Relaxed structures from a DFT study of interstitial Cu in MoSi2 (P6222)

They can include metastable forms and reference structures, such as a clean host or a free molecule. Learned potentials proposed many of the starting structures, and made any amorphous part.

A periodic cell (CuMo24Si48, charge +1), relaxed in HSE06:
73
Lattice="0 -7.9397 -6.5772 0 -7.9397 6.5772 -9.1679 0 -6.5772" pbc="T T T"
Cu -9.15 -7.929 -12.062
Si -7.717 -8.598 -10.719
Mo -5.691 -5.933 -8.752
Si -7.957 -4.609 -8.773
Mo -7.994 -9.936 -8.725
Si -5.673 -8.57 -8.744
Si -8.032 -7.24 -8.723
Si -9.003 -14.297 -6.832
Si -6.806 -13.18 -6.577
Mo -9.151 -11.891 -6.586
Mo -4.566 -11.901 -6.563
Si -6.838 -10.602 -6.567
Si -9.154 -9.223 -6.561
Si -4.576 -9.235 -6.586
Mo -2.323 -7.975 -6.625
Mo -6.858 -7.926 -6.571
Si -9.144 -6.639 -6.56
Si -4.56 -6.641 -6.582
Si -6.855 -5.254 -6.574
Mo -9.148 -3.969 -6.587
Mo -4.565 -3.962 -6.553
Si -6.851 -2.633 -6.576
Si -5.652 -15.177 -4.391
Si -5.723 -12.545 -4.361
Si -7.973 -11.265 -4.388
Si -3.411 -11.257 -4.363
Mo -5.707 -9.913 -4.395
Si -8.014 -8.589 -4.405
Si -3.482 -8.625 -4.389
Si -5.699 -7.272 -4.392
Mo -8.007 -5.939 -4.393
Mo -3.428 -5.948 -4.378
Si -5.751 -4.595 -4.386
Si -1.12 -4.643 -4.397
Si -8.012 -3.281 -4.398
Si -3.381 -3.328 -4.387
Mo -5.706 -1.974 -4.381
Mo -7.949 -13.862 -4.342
Mo -1.184 -9.937 -4.344
Si -1.418 -7.267 -4.141
Si -3.459 -15.224 -2.199
Mo -1.147 -13.871 -2.241
Si -3.412 -12.56 -2.177
Si -1.18 -11.254 -2.196
Si -5.724 -11.243 -2.178
Mo -7.988 -9.932 -2.239
Mo -3.444 -9.93 -2.175
Si -5.678 -8.579 -2.197
Si -7.998 -7.305 -2.248
Si -3.463 -7.293 -2.169
Mo -5.691 -5.927 -2.217
Si -7.959 -4.594 -2.224
Si -3.418 -4.61 -2.187
Si -5.717 -3.314 -2.187
Si -1.178 -3.33 -2.226
Mo -3.445 -1.996 -2.218
Si -1.103 -8.623 -2.144
Mo -1.142 -5.929 -2.148
Si -0.126 -1.563 -0.254
Si -2.28 -13.23 0.001
Si -2.275 -10.609 0.004
Si -4.57 -9.221 -0.006
Mo -6.809 -7.887 -0.046
Mo -2.273 -7.936 0.005
Si -4.555 -6.628 -0.009
Si -2.293 -5.26 0.01
Si -2.324 -2.682 -0.001
Mo -1.126 -9.922 2.184
Si -3.433 -8.589 2.186
Si -1.118 -7.274 2.171
Mo -3.428 -5.948 2.182
Si -1.159 -4.597 2.19
Si -1.139 -8.559 4.329

A periodic cell (CuMo24Si48, net moment 1 μB), relaxed in HSE06:
73
Lattice="0 -7.9397 -6.5772 0 -7.9397 6.5772 -9.1679 0 -6.5772" pbc="T T T"
Si -7.739 -8.604 -10.721
Mo -5.707 -5.941 -8.754
Si -7.972 -4.617 -8.763
Mo -8.005 -9.949 -8.724
Si -5.69 -8.581 -8.745
Si -8.048 -7.255 -8.72
Si -9.025 -14.31 -6.833
Si -6.824 -13.193 -6.575
Mo -4.58 -11.913 -6.564
Si -6.857 -10.617 -6.569
Si -4.595 -9.249 -6.589
Mo -2.346 -7.991 -6.633
Mo -6.878 -7.94 -6.575
Si -4.593 -6.653 -6.593
Si -9.149 -6.645 -6.552
Si -6.873 -5.254 -6.575
Mo -9.155 -3.953 -6.567
Si -6.869 -2.637 -6.576
Cu -0.025 -7.918 -5.46
Mo -3.51 -5.984 -4.456
Si -5.669 -15.186 -4.392
Si -5.741 -12.552 -4.363
Si -7.999 -11.278 -4.383
Si -3.429 -11.26 -4.367
Mo -5.735 -9.928 -4.405
Si -8.034 -8.601 -4.405
Si -3.512 -8.619 -4.39
Si -5.726 -7.29 -4.4
Mo -8.025 -5.944 -4.389
Si -1.148 -4.662 -4.384
Si -5.772 -4.601 -4.396
Si -3.4 -3.355 -4.395
Si -8.033 -3.283 -4.393
Mo -5.728 -1.978 -4.38
Mo -7.963 -13.868 -4.341
Mo -1.213 -9.943 -4.334
Si -1.476 -7.253 -4.115
Si -3.476 -15.234 -2.2
Mo -1.169 -13.88 -2.243
Si -3.432 -12.56 -2.178
Si -1.202 -11.261 -2.193
Si -5.744 -11.244 -2.183
Mo -8.001 -9.935 -2.232
Mo -3.462 -9.938 -2.178
Si -5.693 -8.584 -2.199
Si -8.019 -7.315 -2.249
Si -3.458 -7.288 -2.184
Mo -5.71 -5.937 -2.216
Si -7.973 -4.602 -2.222
Si -3.427 -4.64 -2.202
Si -5.727 -3.327 -2.19
Si -1.193 -3.35 -2.216
Mo -3.464 -2.01 -2.223
Si -1.11 -8.62 -2.14
Mo -1.109 -5.968 -2.091
Si -0.135 -1.555 -0.239
Si -2.303 -13.234 -0.005
Mo -4.589 -11.885 0.008
Mo -0.004 -11.906 -0.012
Si -2.294 -10.613 0.005
Si -4.587 -9.23 -0.009
Si -0.004 -9.235 0.016
Mo -6.834 -7.893 -0.041
Mo -2.29 -7.949 0.013
Si -4.567 -6.639 -0.016
Si -2.304 -5.265 0.011
Si -2.338 -2.685 -0.005
Mo -1.141 -9.933 2.182
Si -3.452 -8.601 2.185
Si -1.13 -7.287 2.172
Mo -3.444 -5.957 2.181
Si -1.178 -4.598 2.192
Si -1.158 -8.575 4.335

A periodic cell (CuMo24Si48, charge -1), relaxed in HSE06:
73
Lattice="0 -7.9397 -6.5772 0 -7.9397 6.5772 -9.1679 0 -6.5772" pbc="T T T"
Si -7.755 -8.606 -10.72
Si -5.693 -8.595 -8.751
Mo -5.715 -5.945 -8.753
Mo -8.008 -9.963 -8.719
Si -8.042 -7.268 -8.706
Si -7.968 -4.618 -8.747
Si -9.035 -14.318 -6.835
Mo -2.349 -8.011 -6.665
Si -6.826 -13.205 -6.576
Mo -4.578 -11.915 -6.565
Si -6.856 -10.627 -6.57
Si -4.591 -9.267 -6.596
Mo -6.877 -7.966 -6.575
Si -4.612 -6.676 -6.629
Si -6.868 -5.245 -6.574
Si -6.872 -2.631 -6.578
Si -9.123 -6.667 -6.523
Mo -9.155 -3.932 -6.547
Cu -0.074 -7.887 -5.419
Mo -3.566 -5.996 -4.578
Si -5.677 -15.185 -4.394
Si -5.74 -12.555 -4.364
Si -8.003 -11.282 -4.377
Si -3.429 -11.243 -4.37
Mo -5.734 -9.935 -4.406
Si -8.027 -8.611 -4.402
Si -3.503 -8.588 -4.403
Si -5.728 -7.299 -4.413
Mo -8.018 -5.948 -4.388
Si -1.166 -4.684 -4.373
Si -5.769 -4.605 -4.413
Si -3.402 -3.376 -4.406
Si -8.031 -3.275 -4.387
Mo -5.731 -1.976 -4.384
Mo -7.973 -13.868 -4.329
Mo -1.219 -9.925 -4.322
Si -1.524 -7.172 -4.05
Mo -1.171 -13.881 -2.255
Si -3.479 -15.243 -2.211
Si -3.437 -12.546 -2.185
Si -1.205 -11.251 -2.193
Si -5.745 -11.233 -2.19
Mo -7.997 -9.927 -2.231
Mo -3.458 -9.919 -2.191
Si -5.678 -8.572 -2.206
Si -8.017 -7.317 -2.249
Si -3.401 -7.241 -2.217
Mo -5.688 -5.939 -2.218
Si -3.41 -4.674 -2.218
Si -7.969 -4.604 -2.222
Si -1.19 -3.368 -2.203
Si -5.72 -3.336 -2.197
Mo -3.468 -2.029 -2.245
Si -1.101 -8.594 -2.13
Mo -1.06 -5.987 -1.986
Si -0.125 -1.532 -0.217
Si -2.306 -13.227 -0.035
Mo -0.002 -11.908 -0.013
Mo -4.597 -11.85 -0.012
Si -2.297 -10.602 0.004
Si -0.003 -9.252 0.021
Si -4.584 -9.232 -0.02
Mo -2.284 -7.966 0.044
Mo -6.845 -7.888 -0.035
Si -4.558 -6.649 -0.022
Si -2.299 -5.257 0.035
Si -2.332 -2.673 -0.015
Mo -1.132 -9.955 2.194
Si -3.461 -8.61 2.183
Si -1.13 -7.293 2.179
Mo -3.448 -5.952 2.186
Si -1.181 -4.582 2.197
Si -1.15 -8.587 4.338

A periodic cell (CuMo24Si48, charge -2, net moment 1 μB), relaxed in HSE06:
73
Lattice="0 -7.9397 -6.5772 0 -7.9397 6.5772 -9.1679 0 -6.5772" pbc="T T T"
Si -7.779 -8.629 -10.723
Si -5.7 -8.599 -8.752
Mo -5.729 -5.943 -8.755
Mo -7.982 -9.962 -8.702
Si -8.044 -7.272 -8.707
Si -7.975 -4.615 -8.742
Si -9.043 -14.32 -6.839
Mo -2.383 -7.981 -6.721
Si -6.821 -13.207 -6.579
Mo -9.165 -11.911 -6.593
Mo -4.577 -11.914 -6.557
Si -6.849 -10.625 -6.564
Si -9.165 -9.254 -6.555
Si -4.586 -9.259 -6.599
Mo -6.883 -7.969 -6.571
Si -4.619 -6.688 -6.642
Si -6.866 -5.238 -6.575
Mo -9.153 -3.935 -6.552
Si -6.877 -2.629 -6.578
Si -9.122 -6.685 -6.519
Cu -0.098 -7.888 -5.42
Mo -3.566 -5.995 -4.59
Si -5.691 -15.188 -4.394
Si -5.743 -12.554 -4.364
Si -8.001 -11.287 -4.373
Si -3.415 -11.239 -4.366
Mo -5.727 -9.937 -4.398
Si -8.024 -8.615 -4.397
Si -3.472 -8.597 -4.432
Si -5.719 -7.305 -4.419
Mo -8.005 -5.952 -4.393
Si -1.169 -4.682 -4.375
Si -5.764 -4.606 -4.416
Si -3.401 -3.377 -4.406
Si -8.03 -3.281 -4.379
Mo -5.738 -1.975 -4.392
Mo -7.991 -13.867 -4.319
Mo -1.194 -9.97 -4.278
Si -1.521 -7.145 -4.041
Mo -1.153 -13.865 -2.271
Mo -3.475 -2.032 -2.252
Si -3.487 -15.233 -2.222
Si -3.431 -12.543 -2.189
Si -1.19 -11.258 -2.186
Si -5.748 -11.231 -2.191
Mo -8 -9.926 -2.232
Mo -3.457 -9.914 -2.185
Si -5.667 -8.57 -2.208
Si -8.018 -7.317 -2.25
Si -3.392 -7.237 -2.225
Mo -5.682 -5.939 -2.217
Si -3.413 -4.676 -2.213
Si -7.966 -4.604 -2.223
Si -1.2 -3.366 -2.195
Si -5.716 -3.336 -2.196
Si -1.103 -8.601 -2.129
Mo -1.073 -5.992 -1.972
Si -0.124 -1.537 -0.209
Si -2.307 -13.224 -0.053
Mo -4.595 -11.844 -0.018
Si -2.296 -10.602 0.005
Si -4.584 -9.231 -0.022
Mo -6.847 -7.886 -0.042
Si -4.558 -6.655 -0.021
Si -2.303 -5.245 0.045
Si -2.337 -2.639 0.006
Mo -2.28 -7.967 0.054
Mo -1.13 -9.959 2.2
Si -3.47 -8.606 2.184
Si -1.125 -7.293 2.184
Mo -3.459 -5.953 2.19
Si -1.179 -4.579 2.202
Si -1.144 -8.586 4.335

A periodic cell (CuMo24Si48, charge -3), relaxed in HSE06:
73
Lattice="0 -7.9397 -6.5772 0 -7.9397 6.5772 -9.1679 0 -6.5772" pbc="T T T"
Cu -9.025 -7.975 -11.997
Si -7.631 -8.731 -10.607
Si -5.761 -8.626 -8.807
Si -8.054 -7.27 -8.694
Mo -5.697 -5.956 -8.746
Si -7.97 -4.594 -8.746
Mo -8.08 -9.886 -8.538
Si -9.023 -14.334 -6.789
Mo -9.16 -11.941 -6.557
Mo -4.573 -11.901 -6.558
Si -4.595 -9.218 -6.599
Mo -2.31 -7.974 -6.622
Si -9.157 -6.621 -6.552
Si -4.564 -6.644 -6.598
Si -6.852 -5.264 -6.573
Mo -9.155 -3.958 -6.594
Mo -4.549 -4.019 -6.591
Si -6.84 -2.643 -6.635
Si -6.811 -13.279 -6.531
Si -6.844 -10.639 -6.528
Mo -6.871 -7.903 -6.518
Mo -5.584 -1.93 -4.598
Si -5.725 -15.197 -4.475
Si -5.751 -12.577 -4.356
Si -7.974 -11.289 -4.37
Si -3.41 -11.261 -4.37
Mo -5.691 -9.915 -4.384
Si -8.032 -8.578 -4.393
Si -3.455 -8.619 -4.396
Si -5.679 -7.265 -4.396
Mo -3.41 -5.953 -4.4
Mo -8.022 -5.91 -4.38
Si -1.123 -4.64 -4.371
Si -5.748 -4.547 -4.41
Si -3.388 -3.321 -4.415
Si -7.982 -3.248 -4.37
Mo -1.153 -9.958 -4.317
Mo -7.978 -13.802 -4.206
Si -1.355 -7.225 -4.158
Mo -8.017 -9.95 -2.276
Si -8.015 -7.29 -2.252
Mo -5.671 -5.896 -2.269
Si -3.494 -15.237 -2.211
Mo -1.151 -13.887 -2.237
Si -3.408 -12.582 -2.191
Si -5.727 -11.267 -2.19
Si -1.174 -11.26 -2.164
Mo -3.413 -9.932 -2.188
Si -5.655 -8.59 -2.237
Si -3.444 -7.27 -2.177
Si -7.94 -4.572 -2.186
Si -3.44 -4.599 -2.193
Si -5.743 -3.253 -2.216
Si -1.191 -3.325 -2.221
Mo -3.478 -1.992 -2.216
Si -1.109 -8.599 -2.14
Mo -1.194 -5.915 -2.113
Si -0.11 -1.545 -0.257
Mo -6.731 -7.916 -0.212
Si -4.519 -9.186 -0.077
Si -2.265 -13.24 -0.003
Si -2.281 -10.63 0.003
Mo -2.259 -7.907 0.01
Si -4.573 -6.631 -0.031
Si -2.311 -5.247 0.019
Si -2.332 -2.664 -0.001
Si -0.03 -9.184 0.059
Mo -1.154 -9.913 2.182
Si -3.444 -8.557 2.156
Si -1.129 -7.258 2.18
Mo -3.436 -5.935 2.183
Si -1.153 -4.583 2.206
Si -1.146 -8.557 4.331

A periodic cell (CuMo24Si48, charge +1), relaxed in DD-RSH-CAM:
73
Lattice="0 -7.9397 -6.5772 0 -7.9397 6.5772 -9.1679 0 -6.5772" pbc="T T T"
Cu -9.15 -7.928 -12.062
Si -7.714 -8.601 -10.718
Mo -5.693 -5.934 -8.754
Si -7.959 -4.61 -8.772
Mo -7.994 -9.938 -8.724
Si -5.674 -8.572 -8.746
Si -8.032 -7.24 -8.723
Si -9.004 -14.293 -6.834
Si -6.806 -13.181 -6.575
Mo -9.151 -11.885 -6.583
Mo -4.566 -11.901 -6.562
Si -6.837 -10.6 -6.567
Si -9.154 -9.223 -6.561
Si -4.575 -9.235 -6.587
Mo -2.321 -7.97 -6.621
Mo -6.857 -7.926 -6.571
Si -9.144 -6.638 -6.56
Si -4.56 -6.639 -6.583
Si -6.855 -5.256 -6.575
Mo -9.148 -3.975 -6.583
Mo -4.564 -3.962 -6.553
Si -6.851 -2.633 -6.576
Si -5.653 -15.176 -4.392
Si -5.722 -12.545 -4.361
Si -7.975 -11.264 -4.388
Si -3.411 -11.256 -4.363
Mo -5.708 -9.914 -4.395
Si -8.013 -8.589 -4.405
Si -3.482 -8.626 -4.391
Si -5.702 -7.272 -4.392
Mo -8.007 -5.939 -4.393
Mo -3.434 -5.945 -4.38
Si -5.75 -4.596 -4.385
Si -1.12 -4.643 -4.396
Si -8.012 -3.28 -4.398
Si -3.382 -3.326 -4.386
Mo -5.7 -1.977 -4.383
Mo -7.955 -13.861 -4.345
Mo -1.179 -9.939 -4.346
Si -1.421 -7.264 -4.14
Si -3.458 -15.223 -2.199
Mo -1.149 -13.871 -2.243
Si -3.413 -12.56 -2.177
Si -1.178 -11.254 -2.196
Si -5.723 -11.243 -2.177
Mo -7.987 -9.932 -2.242
Mo -3.442 -9.929 -2.176
Si -5.679 -8.58 -2.197
Si -7.997 -7.305 -2.248
Si -3.462 -7.292 -2.17
Mo -5.693 -5.928 -2.216
Si -7.961 -4.595 -2.223
Si -3.419 -4.61 -2.186
Si -5.716 -3.314 -2.187
Si -1.176 -3.329 -2.224
Mo -3.443 -1.995 -2.217
Si -1.103 -8.624 -2.144
Mo -1.142 -5.927 -2.146
Si -0.125 -1.568 -0.255
Si -2.28 -13.23 0
Si -2.275 -10.607 0.003
Si -4.57 -9.224 -0.007
Mo -6.81 -7.892 -0.043
Mo -2.274 -7.935 0.006
Si -4.556 -6.628 -0.01
Si -2.294 -5.261 0.01
Si -2.324 -2.681 0.001
Mo -1.126 -9.921 2.184
Si -3.431 -8.589 2.186
Si -1.119 -7.273 2.17
Mo -3.428 -5.947 2.182
Si -1.157 -4.598 2.19
Si -1.14 -8.559 4.33

A periodic cell (CuMo24Si48, net moment 1 μB), relaxed in DD-RSH-CAM:
73
Lattice="0 -7.9397 -6.5772 0 -7.9397 6.5772 -9.1679 0 -6.5772" pbc="T T T"
Si -7.734 -8.608 -10.72
Mo -5.71 -5.943 -8.755
Si -7.975 -4.618 -8.763
Mo -8.006 -9.949 -8.722
Si -5.692 -8.583 -8.746
Si -8.049 -7.254 -8.721
Si -9.025 -14.307 -6.835
Si -6.825 -13.194 -6.573
Mo -4.58 -11.913 -6.563
Si -6.857 -10.615 -6.569
Si -4.595 -9.25 -6.59
Mo -2.344 -7.985 -6.628
Mo -6.877 -7.939 -6.574
Si -4.592 -6.651 -6.593
Si -9.15 -6.645 -6.554
Si -6.873 -5.256 -6.576
Mo -9.153 -3.962 -6.566
Si -6.868 -2.638 -6.577
Cu -0.023 -7.92 -5.46
Si -5.669 -15.185 -4.394
Si -5.741 -12.553 -4.362
Si -8.001 -11.276 -4.384
Si -3.43 -11.26 -4.367
Mo -5.736 -9.928 -4.407
Si -8.033 -8.601 -4.406
Si -3.512 -8.621 -4.392
Si -5.727 -7.289 -4.399
Mo -3.508 -5.978 -4.447
Mo -8.024 -5.945 -4.391
Si -1.147 -4.66 -4.385
Si -5.771 -4.602 -4.395
Si -3.4 -3.352 -4.394
Si -8.033 -3.283 -4.392
Mo -5.72 -1.98 -4.385
Mo -7.969 -13.866 -4.344
Mo -1.208 -9.945 -4.337
Si -1.478 -7.253 -4.117
Si -3.476 -15.233 -2.2
Mo -1.171 -13.88 -2.245
Si -3.433 -12.561 -2.178
Si -1.2 -11.261 -2.193
Si -5.742 -11.244 -2.182
Mo -8.001 -9.935 -2.234
Mo -3.459 -9.937 -2.179
Si -5.694 -8.587 -2.199
Si -8.018 -7.316 -2.25
Si -3.459 -7.289 -2.183
Mo -5.711 -5.938 -2.215
Si -7.975 -4.604 -2.221
Si -3.43 -4.637 -2.199
Si -5.728 -3.325 -2.19
Si -1.192 -3.346 -2.215
Mo -3.464 -2.008 -2.221
Si -1.11 -8.622 -2.141
Mo -1.117 -5.963 -2.099
Si -0.134 -1.561 -0.24
Si -2.303 -13.234 -0.004
Mo -4.588 -11.888 0.011
Mo -0.004 -11.902 -0.009
Si -2.294 -10.611 0.005
Si -4.587 -9.233 -0.01
Si -0.004 -9.236 0.016
Mo -6.835 -7.899 -0.038
Mo -2.29 -7.948 0.012
Si -4.568 -6.639 -0.015
Si -2.305 -5.266 0.011
Si -2.338 -2.684 -0.002
Mo -1.14 -9.931 2.18
Si -3.448 -8.601 2.186
Si -1.131 -7.286 2.172
Mo -3.443 -5.956 2.181
Si -1.176 -4.599 2.192
Si -1.159 -8.574 4.335

A periodic cell (CuMo24Si48, charge -1), relaxed in DD-RSH-CAM:
73
Lattice="0 -7.9397 -6.5772 0 -7.9397 6.5772 -9.1679 0 -6.5772" pbc="T T T"
Si -7.747 -8.605 -10.722
Si -5.692 -8.593 -8.751
Mo -5.712 -5.946 -8.756
Mo -8.003 -9.961 -8.722
Si -8.042 -7.266 -8.709
Si -7.97 -4.618 -8.748
Si -9.034 -14.315 -6.834
Mo -2.352 -8 -6.656
Si -6.827 -13.203 -6.572
Mo -4.578 -11.915 -6.565
Si -6.856 -10.625 -6.571
Si -4.593 -9.264 -6.596
Mo -6.877 -7.959 -6.576
Si -4.612 -6.667 -6.625
Si -6.869 -5.246 -6.575
Si -6.87 -2.632 -6.578
Si -9.125 -6.658 -6.527
Mo -9.152 -3.934 -6.545
Cu -0.07 -7.89 -5.42
Mo -3.569 -5.999 -4.564
Si -5.673 -15.185 -4.398
Si -5.739 -12.553 -4.364
Si -8.007 -11.28 -4.379
Si -3.429 -11.247 -4.37
Mo -5.735 -9.936 -4.409
Si -8.028 -8.609 -4.403
Si -3.509 -8.595 -4.402
Si -5.732 -7.3 -4.411
Mo -8.017 -5.948 -4.387
Si -1.166 -4.683 -4.371
Si -5.769 -4.604 -4.411
Si -3.404 -3.374 -4.404
Si -8.031 -3.275 -4.387
Mo -5.727 -1.979 -4.384
Mo -7.974 -13.864 -4.333
Mo -1.215 -9.933 -4.327
Si -1.526 -7.185 -4.058
Mo -1.17 -13.879 -2.253
Si -3.476 -15.239 -2.21
Si -3.435 -12.548 -2.184
Si -1.202 -11.252 -2.191
Si -5.746 -11.234 -2.19
Mo -7.999 -9.929 -2.231
Mo -3.458 -9.924 -2.188
Si -5.682 -8.576 -2.205
Si -8.017 -7.317 -2.248
Si -3.407 -7.247 -2.215
Mo -5.698 -5.941 -2.216
Si -3.41 -4.673 -2.218
Si -7.97 -4.605 -2.221
Si -1.189 -3.365 -2.203
Si -5.718 -3.335 -2.195
Mo -3.465 -2.022 -2.238
Si -1.1 -8.6 -2.132
Mo -1.06 -5.989 -1.999
Si -0.126 -1.537 -0.219
Si -2.308 -13.228 -0.028
Mo -4.596 -11.853 -0.015
Mo -0.004 -11.908 -0.011
Si -2.295 -10.602 0.005
Si -0.003 -9.251 0.02
Si -4.584 -9.233 -0.018
Mo -2.285 -7.96 0.037
Mo -6.842 -7.894 -0.032
Si -4.558 -6.646 -0.024
Si -2.299 -5.259 0.03
Si -2.332 -2.675 -0.011
Mo -1.135 -9.947 2.191
Si -3.456 -8.61 2.184
Si -1.13 -7.291 2.178
Mo -3.446 -5.952 2.184
Si -1.177 -4.586 2.196
Si -1.151 -8.584 4.338

A periodic cell (CuMo24Si48, charge -2, net moment 1 μB), relaxed in DD-RSH-CAM:
73
Lattice="0 -7.9397 -6.5772 0 -7.9397 6.5772 -9.1679 0 -6.5772" pbc="T T T"
Si -7.757 -8.609 -10.725
Si -5.69 -8.591 -8.753
Mo -5.719 -5.942 -8.756
Mo -7.992 -9.959 -8.715
Si -8.043 -7.263 -8.709
Si -7.975 -4.617 -8.743
Si -9.033 -14.305 -6.836
Mo -2.381 -7.988 -6.671
Si -6.82 -13.212 -6.568
Mo -4.577 -11.915 -6.566
Si -6.853 -10.626 -6.566
Si -4.593 -9.261 -6.597
Mo -6.884 -7.969 -6.572
Si -4.614 -6.674 -6.631
Si -6.87 -5.248 -6.575
Si -6.871 -2.625 -6.584
Si -9.126 -6.672 -6.521
Mo -9.155 -3.94 -6.539
Cu -0.078 -7.888 -5.43
Mo -3.571 -5.998 -4.571
Si -5.684 -15.179 -4.405
Si -5.742 -12.553 -4.362
Si -8.007 -11.283 -4.379
Si -3.425 -11.244 -4.368
Mo -5.722 -9.937 -4.403
Si -8.026 -8.613 -4.396
Si -3.496 -8.6 -4.414
Si -5.729 -7.304 -4.412
Mo -8.008 -5.953 -4.393
Si -1.171 -4.68 -4.368
Si -5.766 -4.604 -4.413
Si -3.404 -3.375 -4.407
Si -8.027 -3.277 -4.384
Mo -5.728 -1.978 -4.387
Mo -7.986 -13.848 -4.319
Mo -1.203 -9.951 -4.31
Si -1.52 -7.174 -4.054
Mo -1.159 -13.861 -2.27
Si -3.475 -15.231 -2.212
Si -3.429 -12.545 -2.186
Si -1.197 -11.254 -2.188
Si -5.752 -11.235 -2.191
Mo -8.007 -9.941 -2.246
Mo -3.455 -9.923 -2.187
Si -5.681 -8.583 -2.206
Si -8.021 -7.319 -2.247
Si -3.405 -7.247 -2.218
Mo -5.693 -5.938 -2.217
Si -3.409 -4.674 -2.217
Si -7.969 -4.608 -2.221
Si -1.189 -3.362 -2.201
Si -5.719 -3.335 -2.194
Mo -3.469 -2.024 -2.242
Si -1.1 -8.603 -2.131
Mo -1.067 -5.992 -1.985
Si -0.124 -1.547 -0.216
Si -2.307 -13.236 -0.038
Mo -4.597 -11.852 -0.016
Mo -0.004 -11.902 -0.007
Si -2.294 -10.601 0.004
Si -4.582 -9.23 -0.021
Si -0.002 -9.246 0.024
Mo -2.279 -7.959 0.044
Mo -6.82 -7.903 -0.043
Si -4.558 -6.652 -0.025
Si -2.303 -5.255 0.036
Si -2.337 -2.663 -0.004
Mo -1.142 -9.947 2.19
Si -3.461 -8.606 2.184
Si -1.131 -7.289 2.185
Mo -3.458 -5.953 2.188
Si -1.176 -4.582 2.194
Si -1.145 -8.584 4.343

A periodic cell (CuMo24Si48, charge -3), relaxed in DD-RSH-CAM:
73
Lattice="0 -7.9397 -6.5772 0 -7.9397 6.5772 -9.1679 0 -6.5772" pbc="T T T"
Cu -9.03 -7.975 -11.998
Si -7.63 -8.726 -10.611
Si -5.755 -8.623 -8.804
Mo -5.699 -5.954 -8.751
Si -7.972 -4.601 -8.751
Si -8.055 -7.266 -8.701
Mo -8.079 -9.885 -8.543
Si -9.029 -14.328 -6.791
Mo -4.573 -11.898 -6.563
Si -4.594 -9.217 -6.601
Mo -2.319 -7.963 -6.626
Si -9.155 -6.622 -6.554
Si -4.567 -6.644 -6.597
Si -6.854 -5.265 -6.574
Mo -9.15 -3.959 -6.594
Si -6.841 -2.642 -6.63
Si -6.808 -13.263 -6.542
Si -6.843 -10.634 -6.532
Mo -6.872 -7.908 -6.523
Mo -5.578 -1.931 -4.589
Si -5.708 -15.195 -4.461
Si -5.744 -12.57 -4.36
Si -7.977 -11.288 -4.376
Si -3.408 -11.261 -4.369
Mo -5.69 -9.915 -4.384
Si -8.029 -8.581 -4.391
Si -3.456 -8.622 -4.402
Si -5.685 -7.267 -4.394
Mo -3.418 -5.951 -4.396
Mo -8.019 -5.918 -4.381
Si -5.746 -4.55 -4.409
Si -1.125 -4.642 -4.373
Si -7.979 -3.251 -4.367
Si -3.388 -3.324 -4.414
Mo -1.151 -9.968 -4.313
Mo -7.975 -13.805 -4.233
Si -1.366 -7.23 -4.159
Mo -8.017 -9.96 -2.276
Mo -5.678 -5.902 -2.257
Si -3.488 -15.231 -2.21
Mo -1.147 -13.88 -2.244
Si -3.406 -12.58 -2.192
Si -5.729 -11.267 -2.19
Si -1.171 -11.259 -2.163
Mo -3.418 -9.932 -2.189
Si -5.664 -8.592 -2.229
Si -8.015 -7.293 -2.245
Si -3.451 -7.275 -2.176
Si -7.946 -4.573 -2.187
Si -3.441 -4.599 -2.192
Si -5.745 -3.253 -2.218
Si -1.191 -3.324 -2.22
Mo -3.471 -1.99 -2.218
Si -1.109 -8.603 -2.141
Mo -1.196 -5.915 -2.119
Si -0.113 -1.549 -0.257
Mo -6.732 -7.916 -0.181
Si -4.52 -9.193 -0.07
Si -2.27 -13.239 -0.006
Mo -4.551 -11.957 -0.018
Mo -0.001 -11.937 0.026
Si -2.281 -10.627 0.002
Mo -2.257 -7.907 0.011
Si -4.565 -6.628 -0.027
Si -2.308 -5.246 0.019
Si -2.33 -2.659 0.006
Si -0.029 -9.189 0.057
Mo -1.153 -9.914 2.184
Si -3.436 -8.557 2.16
Si -1.128 -7.257 2.18
Mo -3.438 -5.933 2.183
Si -1.148 -4.583 2.202
Si -1.145 -8.555 4.33
